Relaxed structures: CaMg14Nb

One point defect at a time was put into CaMg14Nb: Mg vacancy (next to 2 Ca and 10 Mg); Mg interstitial; Ca interstitial. The perfect cell has 48 atoms. Its lattice was held, and the atoms relaxed.

CaMg14Nb (P-6m2), relaxed in PBEsol:
{"group": "P-6m2", "cell": {"a": 6.419, "c": 10.172}, "sites": [["Ca", "1a", 0, 0, 0], ["Mg", "2h", "1/3", "2/3", 0.2421], ["Mg", "3j", 0.505, 0.01, 0], ["Mg", "3k", 0.003, 0.5015, 0.5], ["Mg", "6n", 0.327, 0.1635, 0.2644], ["Nb", "1b", 0, 0, 0.5]]}

A neutral Mg vacancy (next to 2 Ca and 10 Mg) in CaMg14Nb (P-6m2), 48-atom cell, relaxed in PBEsol:
{"group": "Amm2", "cell": {"a": 10.172, "b": 19.256, "c": 11.118}, "sites": [["Ca", "2a", 0, 0, 0.6667], ["Ca", "4d", 0, 0.1496, 0.1625], ["Mg", "2b", 0.5, 0, 0.162], ["Mg", "4c", 0.2246, 0, 0.0085], ["Mg", "4c", 0.2641, 0, 0.5037], ["Mg", "4d", 0, 0.0792, 0.4179], ["Mg", "4d", 0, 0.0905, 0.9004], ["Mg", "4d", 0, 0.1732, 0.6667], ["Mg", "4d", 0, 0.2494, 0.4128], ["Mg", "4e", 0.5, 0.0817, 0.9188], ["Mg", "4e", 0.5, 0.084, 0.4219], ["Mg", "4e", 0.5, 0.1679, 0.6674], ["Mg", "4e", 0.5, 0.2494, 0.4159], ["Mg", "8f", 0.2445, 0.1664, 0.5003], ["Mg", "8f", 0.26, 0.2463, 0.2473], ["Mg", "8f", 0.2641, 0.1668, 0.0028], ["Mg", "8f", 0.2647, 0.0822, 0.7482], ["Mg", "8f", 0.2722, 0.0843, 0.2527], ["Nb", "2b", 0.5, 0, 0.6691], ["Nb", "4e", 0.5, 0.1683, 0.1658]]}

A neutral Mg interstitial in CaMg14Nb (P-6m2), 48-atom cell, relaxed in PBEsol:
{"group": "P31m", "cell": {"a": 11.118, "c": 10.172}, "sites": [["Ca", "3c", 0, 0.303, 0.9834], ["Mg", "1a", 0, 0, 0.9444], ["Mg", "3c", 0, 0.1629, 0.265], ["Mg", "3c", 0, 0.1685, 0.6944], ["Mg", "3c", 0, 0.5584, 0.2655], ["Mg", "3c", 0, 0.685, 0.7718], ["Mg", "3c", 0, 0.7649, 0.0827], ["Mg", "3c", 0, 0.8108, 0.4751], ["Mg", "6d", 0.1599, 0.4944, 0.7319], ["Mg", "6d", 0.1676, 0.6446, 0.9899], ["Mg", "6d", 0.1696, 0.6656, 0.506], ["Mg", "6d", 0.1928, 0.4677, 0.2487], ["Nb", "3c", 0, 0.3479, 0.4813]]}

A neutral Ca interstitial in CaMg14Nb (P-6m2), 48-atom cell, relaxed in PBEsol:
{"group": "P31m", "cell": {"a": 11.118, "c": 10.172}, "sites": [["Ca", "1a", 0, 0, 0.2421], ["Ca", "3c", 0, 0.6807, 0.9823], ["Mg", "1a", 0, 0, 0.6081], ["Mg", "1a", 0, 0, 0.8769], ["Mg", "2b", "1/3", "2/3", 0.2257], ["Mg", "2b", "1/3", "2/3", 0.737], ["Mg", "3c", 0, 0.2096, 0.4669], ["Mg", "3c", 0, 0.2186, 0.0142], ["Mg", "3c", 0, 0.4963, 0.2445], ["Mg", "3c", 0, 0.5106, 0.7206], ["Mg", "6d", 0.1623, 0.3277, 0.7196], ["Mg", "6d", 0.1665, 0.8126, 0.2493], ["Mg", "6d", 0.1675, 0.513, 0.9793], ["Mg", "6d", 0.1686, 0.5163, 0.4862], ["Nb", "3c", 0, 0.6813, 0.4852]]}
